Relaxed structures: PbO2

In PbO2, a fraction x of the Pb atoms was replaced by Sn. Every composition used one cell of 12 atoms with 4 of these sites, and the atoms and the lattice relaxed.

SnPb3O8 (Pm), relaxed in PBEsol (VASP):
{"group": "Pm", "cell": {"a": 5.585, "b": 3.461, "c": 8.053, "beta": 90.58}, "sites": [["O", "1a", 0.1143, 0, 0.6346], ["O", "1a", 0.3648, 0, 0.1369], ["O", "1a", 0.6071, 0, 0.6083], ["O", "1a", 0.9024, 0, 0.1129], ["O", "1b", 0.109, 0.5, 0.899], ["O", "1b", 0.3918, 0.5, 0.383], ["O", "1b", 0.6151, 0.5, 0.8691], ["O", "1b", 0.893, 0.5, 0.3592], ["Pb", "1a", 0.6504, 0, 0.3308], ["Pb", "1a", 0.8528, 0, 0.8392], ["Pb", "1b", 0.3514, 0.5, 0.6627], ["Sn", "1b", 0.148, 0.5, 0.1642]]}

Sn3PbO8 (Pm), relaxed in r2SCAN (VASP):
{"group": "Pm", "cell": {"a": 5.443, "b": 3.375, "c": 7.909, "beta": 90.02}, "sites": [["O", "1a", 0.1255, 0, 0.3591], ["O", "1a", 0.3968, 0, 0.8587], ["O", "1a", 0.6079, 0, 0.3897], ["O", "1a", 0.8865, 0, 0.8962], ["O", "1b", 0.1043, 0.5, 0.1177], ["O", "1b", 0.3932, 0.5, 0.6005], ["O", "1b", 0.6241, 0.5, 0.1451], ["O", "1b", 0.8658, 0.5, 0.6377], ["Pb", "1b", 0.1473, 0.5, 0.8371], ["Sn", "1a", 0.6437, 0, 0.6559], ["Sn", "1a", 0.8526, 0, 0.167], ["Sn", "1b", 0.3523, 0.5, 0.3352]]}

Sn3PbO8 (Pm), relaxed in PBEsol (VASP):
{"group": "Pm", "cell": {"a": 5.453, "b": 3.372, "c": 7.929, "beta": 90.07}, "sites": [["O", "1a", 0.1249, 0, 0.3604], ["O", "1a", 0.397, 0, 0.8607], ["O", "1a", 0.6074, 0, 0.3896], ["O", "1a", 0.8857, 0, 0.8955], ["O", "1b", 0.1049, 0.5, 0.1174], ["O", "1b", 0.3927, 0.5, 0.6012], ["O", "1b", 0.6241, 0.5, 0.1437], ["O", "1b", 0.8667, 0.5, 0.6358], ["Pb", "1b", 0.1464, 0.5, 0.8363], ["Sn", "1a", 0.6429, 0, 0.657], ["Sn", "1a", 0.8537, 0, 0.1674], ["Sn", "1b", 0.3534, 0.5, 0.3349]]}
